Relaxed structures: ScF3

In ScF3, every Sc atom was replaced by Al, Y or In. Each began in the structure of ScF3, and the atoms and the lattice relaxed within its symmetry.

ScF3 (Pm-3m), relaxed in PBE (VASP):
{"group": "Pm-3m", "cell": {"a": 4.07}, "sites": [["F", "3d", 0, 0, 0.5], ["Sc", "1a", 0, 0, 0]]}

ScF3 (Pm-3m), relaxed in LDA (ABINIT):
{"group": "Pm-3m", "cell": {"a": 3.97}, "sites": [["F", "3d", 0, 0, 0.5], ["Sc", "1a", 0, 0, 0]]}

AlF3 (Pm-3m), relaxed in LDA (ABINIT):
{"group": "Pm-3m", "cell": {"a": 3.554}, "sites": [["Al", "1a", 0, 0, 0], ["F", "3d", 0, 0, 0.5]]}

AlF3 (Pm-3m), relaxed in r2SCAN (GPAW):
{"group": "Pm-3m", "cell": {"a": 3.615}, "sites": [["Al", "1a", 0, 0, 0], ["F", "3d", 0, 0, 0.5]]}

YF3 (Pm-3m), relaxed in PBE (VASP):
{"group": "Pm-3m", "cell": {"a": 4.376}, "sites": [["F", "3d", 0, 0, 0.5], ["Y", "1a", 0, 0, 0]]}

YF3 (Pm-3m), relaxed in LDA (ABINIT):
{"group": "Pm-3m", "cell": {"a": 4.286}, "sites": [["F", "3d", 0, 0, 0.5], ["Y", "1a", 0, 0, 0]]}

InF3 (Pm-3m), unstable to distortion according to a learned potential, relaxed in PBE (VASP):
{"group": "Pm-3m", "cell": {"a": 4.193}, "sites": [["F", "3d", 0, 0, 0.5], ["In", "1a", 0, 0, 0]]}

InF3 (Pm-3m), held on the lattice of ScF3, relaxed in PBE (VASP):
{"group": "Pm-3m", "cell": {"a": 4.07}, "sites": [["F", "3d", 0, 0, 0.5], ["In", "1a", 0, 0, 0]]}

InF3 (Pm-3m), held on the lattice of ScF3, relaxed in LDA (ABINIT):
{"group": "Pm-3m", "cell": {"a": 3.971}, "sites": [["F", "3d", 0, 0, 0.5], ["In", "1a", 0, 0, 0]]}

InF3 (Pm-3m), held on the lattice of ScF3, relaxed in r2SCAN (GPAW):
{"group": "Pm-3m", "cell": {"a": 4.032}, "sites": [["F", "3d", 0, 0, 0.5], ["In", "1a", 0, 0, 0]]}
